Relaxed structures: SiGe

A uniaxial stress strained SiGe along [001]. Positive strain is tensile. The atoms and the rest of the lattice relaxed, so that the only stress is the imposed one.

SiGe (F-43m), +1.2% uniaxial strain along [001], relaxed in HSE06 (our DFT code):
{"group": "I-4m2", "cell": {"a": 3.913, "c": 5.618}, "sites": [["Ge", "2a", 0, 0, 0], ["Si", "2d", 0, 0.5, 0.75]]}

SiGe (F-43m), +1.2% uniaxial strain along [001], relaxed in PBEsol (GPAW):
{"group": "I-4m2", "cell": {"a": 3.917, "c": 5.624}, "sites": [["Ge", "2a", 0, 0, 0], ["Si", "2d", 0, 0.5, 0.75]]}

SiGe (F-43m), +1.2% uniaxial strain along [001], relaxed in r2SCAN (our DFT code):
{"group": "I-4m2", "cell": {"a": 3.909, "c": 5.612}, "sites": [["Ge", "2a", 0, 0, 0], ["Si", "2d", 0, 0.5, 0.75]]}

SiGe (F-43m), +1.2% uniaxial strain along [001], relaxed in LDA (our DFT code):
{"group": "I-4m2", "cell": {"a": 3.875, "c": 5.563}, "sites": [["Ge", "2a", 0, 0, 0], ["Si", "2d", 0, 0.5, 0.75]]}

SiGe (F-43m), +1.2% uniaxial strain along [001], relaxed in MS2 (GPAW):
{"group": "I-4m2", "cell": {"a": 3.913, "c": 5.619}, "sites": [["Ge", "2a", 0, 0, 0], ["Si", "2d", 0, 0.5, 0.75]]}

SiGe (F-43m), +2.4% uniaxial strain along [001], relaxed in HSE06 (our DFT code):
{"group": "I-4m2", "cell": {"a": 3.902, "c": 5.684}, "sites": [["Ge", "2a", 0, 0, 0], ["Si", "2d", 0, 0.5, 0.75]]}

SiGe (F-43m), +2.4% uniaxial strain along [001], relaxed in PBEsol (GPAW):
{"group": "I-4m2", "cell": {"a": 3.904, "c": 5.69}, "sites": [["Ge", "2a", 0, 0, 0], ["Si", "2d", 0, 0.5, 0.75]]}

SiGe (F-43m), +2.4% uniaxial strain along [001], relaxed in r2SCAN (our DFT code):
{"group": "I-4m2", "cell": {"a": 3.898, "c": 5.678}, "sites": [["Ge", "2a", 0, 0, 0], ["Si", "2d", 0, 0.5, 0.75]]}

SiGe (F-43m), +2.4% uniaxial strain along [001], relaxed in LDA (our DFT code):
{"group": "I-4m2", "cell": {"a": 3.863, "c": 5.629}, "sites": [["Ge", "2a", 0, 0, 0], ["Si", "2d", 0, 0.5, 0.75]]}

SiGe (F-43m), +2.4% uniaxial strain along [001], relaxed in MS2 (GPAW):
{"group": "I-4m2", "cell": {"a": 3.901, "c": 5.685}, "sites": [["Ge", "2a", 0, 0, 0], ["Si", "2d", 0, 0.5, 0.75]]}

SiGe (F-43m), +3.6% uniaxial strain along [001], relaxed in HSE06 (our DFT code):
{"group": "I-4m2", "cell": {"a": 3.891, "c": 5.751}, "sites": [["Ge", "2a", 0, 0, 0], ["Si", "2d", 0, 0.5, 0.75]]}

SiGe (F-43m), +3.6% uniaxial strain along [001], relaxed in PBEsol (GPAW):
{"group": "I-4m2", "cell": {"a": 3.893, "c": 5.757}, "sites": [["Ge", "2a", 0, 0, 0], ["Si", "2d", 0, 0.5, 0.75]]}

SiGe (F-43m), +3.6% uniaxial strain along [001], relaxed in r2SCAN (our DFT code):
{"group": "I-4m2", "cell": {"a": 3.888, "c": 5.745}, "sites": [["Ge", "2a", 0, 0, 0], ["Si", "2d", 0, 0.5, 0.75]]}

SiGe (F-43m), +3.6% uniaxial strain along [001], relaxed in LDA (our DFT code):
{"group": "I-4m2", "cell": {"a": 3.852, "c": 5.695}, "sites": [["Ge", "2a", 0, 0, 0], ["Si", "2d", 0, 0.5, 0.75]]}

SiGe (F-43m), +3.6% uniaxial strain along [001], relaxed in MS2 (GPAW):
{"group": "I-4m2", "cell": {"a": 3.89, "c": 5.752}, "sites": [["Ge", "2a", 0, 0, 0], ["Si", "2d", 0, 0.5, 0.75]]}

SiGe (F-43m), +3.6% uniaxial strain along [001], other dimensions held, relaxed in HSE06 (our DFT code):
{"group": "I-4m2", "cell": {"a": 3.925, "c": 5.751}, "sites": [["Ge", "2a", 0, 0, 0], ["Si", "2d", 0, 0.5, 0.75]]}

SiGe (F-43m), +3.6% uniaxial strain along [001], other dimensions held, relaxed in PBEsol (GPAW):
{"group": "I-4m2", "cell": {"a": 3.929, "c": 5.757}, "sites": [["Ge", "2a", 0, 0, 0], ["Si", "2d", 0, 0.5, 0.75]]}

SiGe (F-43m), +3.6% uniaxial strain along [001], other dimensions held, relaxed in r2SCAN (our DFT code):
{"group": "I-4m2", "cell": {"a": 3.921, "c": 5.745}, "sites": [["Ge", "2a", 0, 0, 0], ["Si", "2d", 0, 0.5, 0.75]]}

SiGe (F-43m), +3.6% uniaxial strain along [001], other dimensions held, relaxed in LDA (our DFT code):
{"group": "I-4m2", "cell": {"a": 3.887, "c": 5.695}, "sites": [["Ge", "2a", 0, 0, 0], ["Si", "2d", 0, 0.5, 0.75]]}

SiGe (F-43m), +3.6% uniaxial strain along [001], other dimensions held, relaxed in MS2 (GPAW):
{"group": "I-4m2", "cell": {"a": 3.926, "c": 5.752}, "sites": [["Ge", "2a", 0, 0, 0], ["Si", "2d", 0, 0.5, 0.75]]}
